Tetragonal Pd3CuIn2 from first principles

The starting structure is a calculated one from the Alexandria database (agm003418169).

How was it computed?
Our DFT code relaxed the cell in r2SCAN, with our DFT code's soft PAW datasets, plane waves to 500 eV, Gaussian smearing of 0.1 eV. A copy was also relaxed with the hybrid HSE06 (our DFT code).

Computing times, on virtual CPUs of a shared AMD EPYC server
Method | k-points | One run
r2SCAN (our DFT code) | 12×12×4 | 51 s on 1 CPU
LAK (VASP) | 12×12×4 | not given
r2SCAN-L (VASP) | 12×12×4 | not given
HSE06 (our DFT code) | 10×10×3 | 44 s on 4 CPUs
HSE12s (our DFT code) | 10×10×3 | 48 s on 4 CPUs
One run is the wall time to compute the 6-atom cell from scratch, at fixed geometry with those k-points, plus any analysis of its bands, orbitals and charges, which differs between methods.

The plasma energy is the unscreened one, from the bands' slopes on the Fermi surface, which was sampled on a fine grid of its own, and not on the k-mesh. It is not the plasmon's energy, which is shifted by transitions between bands. Among metals that have been measured, Drude fits to optical data mostly come within 10% of such values for simple and noble metals. They are up to about 40% lower for transition metals and their compounds, and lower still for strongly correlated ones. The mean over directions is a root mean square. The product ρλ of resistivity and mean free path follows from the Fermi surface alone, which was sampled on a fine grid of its own, and not on the k-mesh. It assumes one mean free path λ for all electrons, and gives neither ρ nor λ by itself. The smaller it is, the less resistivity a thin film's or wire's surfaces add. As a guide to real films it is rough: among metals that have been measured, fits to resistivity against thickness match it for some, and are larger for most, at times tenfold. The mean over directions is a harmonic one. HSE06 tends to make a metal's bands too wide and its moments too large, so a GGA is often nearer to measurement.

Where are the atoms?
The crystal is tetragonal, P4/mmm (No. 123), with a = 3.272 Å, c = 8.967 Å. Its sites are Cu 1d (1/2, 1/2, 1/2); Pd 1a (0, 0, 0), 2g (0, 0, 0.347); In 2h (1/2, 1/2, 0.181).

What is known of its stability?
At 0 K, PBEsol in our DFT code finds an imaginary vibration in a supercell of 192 atoms, which may only come from too few k-points, though HSE06 finds no imaginary vibration at the zone centre.

What does the calculation predict?
Property | r2SCAN | HSE06
Formation energy (eV/atom) | −0.443 | −0.586
Volume per atom (Å³) | 16.00 | 16.17
Drude plasma energy (mean over directions), in eV | 6.82 | n/a
Resistivity times mean free path, ρλ (mean over directions), in 10⁻¹⁶ Ω m² | 9.7 | n/a

It has no band gap in r2SCAN. It has none in HSE06 or HSE12s either.